Relaxed structures: BaZn2Ga2

In BaZn2Ga2, every Ba atom was replaced by K, Ca or Sr. Each began in the structure of BaZn2Ga2, and the atoms and the lattice relaxed within its symmetry.

CaZn2Ga2 (P4/nmm), relaxed in PBE (VASP) (doubtful):
{"group": "P4/nmm", "origin": 2, "cell": {"a": 4.197, "c": 11.082}, "sites": [["Ca", "2c", 0.25, 0.25, 0.7522], ["Ga", "2b", 0.25, 0.75, 0.5], ["Ga", "2c", 0.25, 0.25, 0.1365], ["Zn", "2a", 0.25, 0.75, 0], ["Zn", "2c", 0.25, 0.25, 0.3601]]}

CaZn2Ga2 (P4/nmm), held on the lattice of BaZn2Ga2, relaxed in PBE (VASP):
{"group": "P4/nmm", "origin": 2, "cell": {"a": 4.52, "c": 11.123}, "sites": [["Ca", "2c", 0.25, 0.25, 0.7547], ["Ga", "2b", 0.25, 0.75, 0.5], ["Ga", "2c", 0.25, 0.25, 0.1316], ["Zn", "2a", 0.25, 0.75, 0], ["Zn", "2c", 0.25, 0.25, 0.3642]]}
